MgHf2 (R-3m)

MgHf2 was modelled from MgZr2 (R-3m) by replacing Zr by Hf.

Our DFT code relaxed the cell in r2SCAN, with our DFT code's soft PAW datasets, plane waves to 500 eV, Gaussian smearing of 0.1 eV. That geometry also served for the hybrid HSE06 (our DFT code) and PBEsol+SOC (VASP). A copy was also relaxed with PBEsol (our DFT code).

Computing times, on virtual CPUs of a shared AMD EPYC server
Method | k-points | One run
r2SCAN (our DFT code) | 12×12×12 | 61 s on 1 CPU
r2SCAN (VASP) | 12×12×12 | not given
PBEsol (our DFT code) | 12×12×12 | 29 s on 1 CPU
PBEsol+SOC (VASP) | 12×12×12 | not given
MS-B86bl (VASP) | 12×12×12 | not given
LAK (VASP) | 12×12×12 | not given
HSE06 (our DFT code) | 11×11×11 | 84 s on 8 CPUs
HSE03 (our DFT code) | 11×11×11 | 91 s on 8 CPUs
RPA@r2SCAN (VASP) | n/a | not given
One run is the wall time to compute the 3-atom cell from scratch, at fixed geometry with those k-points, plus any analysis of its bands, orbitals and charges, which differs between methods. The RPA's time for a cell covers about twenty starts of its program, on the primitive cell and several k-meshes, which count as one run.

HSE06 tends to make a metal's bands too wide and its moments too large, so a GGA is often nearer to measurement. The density of states is a broadened average over interpolated bands, and can be 20% or more from the value at the Fermi level itself.

Formation energy (eV/atom): r2SCAN gives 0.046, PBEsol gives 0.048
Volume per atom (Å³): r2SCAN gives 22.54, PBEsol gives 21.96
Bulk modulus (GPa): PBEsol gives 81
Density of states within 0.4 eV of E_F (states/eV per atom): r2SCAN gives 0.57, HSE06 gives 0.41, PBEsol gives 0.65, PBEsol+SOC gives 0.70
Shear modulus (GPa): PBEsol gives 54
Debye temperature from elasticity (K): PBEsol gives 278

It has no band gap in r2SCAN, and the states at the Fermi level are mainly Hf d. It has none in HSE06 or HSE03 either. The machine-learned potential PET-MAD-S 1.6 disagrees on the shear modulus, giving 34 GPa.

At 0 K, PBEsol finds no imaginary vibration at the zone centre. In r2SCAN it is unstable against its elements. The RPA's numerical error is about 5 meV per atom in a crystal with a clear gap and 15 in one without, or at times three times that, so it doesn't resolve smaller differences. In RPA@r2SCAN (VASP), at the r2SCAN geometry, this crystal's formation energy from the elements is 0.038 eV/atom.

The crystal is trigonal (R-3m). Its primitive cell in fractional coordinates:
a, b, c = 3.192, 3.192, 7.881 Å; α, β, γ = 101.68°, 101.68°, 60°
Mg 0 0 0
Hf 0.2185 0.2185 0.6555
Hf 0.7815 0.7815 0.3445